Relaxed structures: Ti2NbWC3

Biaxial strain was applied to Ti2NbWC3 in the (001) plane. Positive strain is tensile. Indices refer to the conventional cell of the ordered crystal (Cm). The atoms and the rest of the lattice relaxed, so that the only stress is the imposed one.

Ti2NbWC3 (Cm), relaxed in r2SCAN (VASP):
{"group": "Cm", "cell": {"a": 10.119, "b": 3.086, "c": 5.32, "beta": 100.61}, "sites": [["C", "2a", 0.2508, 0.5, 0.2487], ["C", "2a", 0.253, 0, 0.7552], ["C", "2a", 0.4982, 0.5, 0.9935], ["Nb", "2a", 0.1288, 0, 0.3671], ["Ti", "2a", 0.1268, 0.5, 0.8818], ["Ti", "2a", 0.3747, 0, 0.1182], ["W", "2a", 0.3678, 0.5, 0.6355]]}

Ti2NbWC3 (Cm), -1.2% biaxial strain in the (001) plane, relaxed in r2SCAN (VASP):
{"group": "Cm", "cell": {"a": 9.998, "b": 3.048, "c": 5.356, "beta": 100.39}, "sites": [["C", "2a", 0.251, 0.5, 0.2493], ["C", "2a", 0.2528, 0, 0.7545], ["C", "2a", 0.4983, 0.5, 0.9937], ["Nb", "2a", 0.1273, 0, 0.3686], ["Ti", "2a", 0.1272, 0.5, 0.8833], ["Ti", "2a", 0.374, 0, 0.1165], ["W", "2a", 0.3695, 0.5, 0.6341]]}

Ti2NbWC3 (Cm), -1.2% biaxial strain in the (001) plane, relaxed in PBEsol (VASP):
{"group": "Cm", "cell": {"a": 9.915, "b": 3.024, "c": 5.32, "beta": 100.25}, "sites": [["C", "2a", 0.2513, 0.5, 0.2489], ["C", "2a", 0.2521, 0, 0.7546], ["C", "2a", 0.4984, 0.5, 0.9941], ["Nb", "2a", 0.1271, 0, 0.3692], ["Ti", "2a", 0.1273, 0.5, 0.884], ["Ti", "2a", 0.374, 0, 0.1159], ["W", "2a", 0.3697, 0.5, 0.6333]]}

Ti2NbWC3 (Cm), +1.2% biaxial strain in the (001) plane, relaxed in r2SCAN (VASP):
{"group": "Cm", "cell": {"a": 10.24, "b": 3.123, "c": 5.285, "beta": 100.8}, "sites": [["C", "2a", 0.2505, 0.5, 0.2481], ["C", "2a", 0.2534, 0, 0.7558], ["C", "2a", 0.4981, 0.5, 0.9932], ["Nb", "2a", 0.1302, 0, 0.3657], ["Ti", "2a", 0.1264, 0.5, 0.8805], ["Ti", "2a", 0.3753, 0, 0.1198], ["W", "2a", 0.3662, 0.5, 0.6368]]}

Ti2NbWC3 (Cm), +1.2% biaxial strain in the (001) plane, relaxed in PBEsol (VASP):
{"group": "Cm", "cell": {"a": 10.156, "b": 3.097, "c": 5.247, "beta": 100.47}, "sites": [["C", "2a", 0.2509, 0.5, 0.2479], ["C", "2a", 0.2527, 0, 0.7559], ["C", "2a", 0.4983, 0.5, 0.9936], ["Nb", "2a", 0.1299, 0, 0.3666], ["Ti", "2a", 0.1265, 0.5, 0.8814], ["Ti", "2a", 0.3752, 0, 0.119], ["W", "2a", 0.3664, 0.5, 0.6357]]}

Ti2NbWC3 (Cm), +2.4% biaxial strain in the (001) plane, relaxed in r2SCAN (VASP):
{"group": "Cm", "cell": {"a": 10.362, "b": 3.16, "c": 5.254, "beta": 101.01}, "sites": [["C", "2a", 0.002, 0, 0.0071], ["C", "2a", 0.2463, 0.5, 0.2436], ["C", "2a", 0.2496, 0, 0.7524], ["Nb", "2a", 0.3685, 0.5, 0.6356], ["Ti", "2a", 0.1242, 0.5, 0.8788], ["Ti", "2a", 0.3739, 0, 0.1205], ["W", "2a", 0.1355, 0, 0.3619]]}

Ti2NbWC3 (Cm), +2.4% biaxial strain in the (001) plane, relaxed in PBEsol (VASP):
{"group": "Cm", "cell": {"a": 10.277, "b": 3.134, "c": 5.213, "beta": 100.6}, "sites": [["C", "2a", 0.0018, 0, 0.0066], ["C", "2a", 0.2471, 0.5, 0.2436], ["C", "2a", 0.2492, 0, 0.7527], ["Nb", "2a", 0.3686, 0.5, 0.6348], ["Ti", "2a", 0.1242, 0.5, 0.8795], ["Ti", "2a", 0.3739, 0, 0.1198], ["W", "2a", 0.1352, 0, 0.363]]}

Ti2NbWC3 (Cm), +2.4% biaxial strain in the (001) plane, other dimensions held, relaxed in r2SCAN (VASP):
{"group": "Cm", "cell": {"a": 10.362, "b": 3.16, "c": 5.324, "beta": 100.85}, "sites": [["C", "2a", 0.2508, 0.5, 0.2489], ["C", "2a", 0.2533, 0, 0.7553], ["C", "2a", 0.4978, 0.5, 0.9928], ["Nb", "2a", 0.1318, 0, 0.3637], ["Ti", "2a", 0.1265, 0.5, 0.8817], ["Ti", "2a", 0.3754, 0, 0.1185], ["W", "2a", 0.3643, 0.5, 0.6391]]}

Ti2NbWC3 (Cm), +2.4% biaxial strain in the (001) plane, other dimensions held, relaxed in PBEsol (VASP):
{"group": "Cm", "cell": {"a": 10.277, "b": 3.134, "c": 5.289, "beta": 100.61}, "sites": [["C", "2a", 0.0019, 0, 0.0067], ["C", "2a", 0.2475, 0.5, 0.2446], ["C", "2a", 0.2487, 0, 0.7514], ["Nb", "2a", 0.3683, 0.5, 0.6356], ["Ti", "2a", 0.1246, 0.5, 0.882], ["Ti", "2a", 0.3735, 0, 0.1177], ["W", "2a", 0.1355, 0, 0.3619]]}
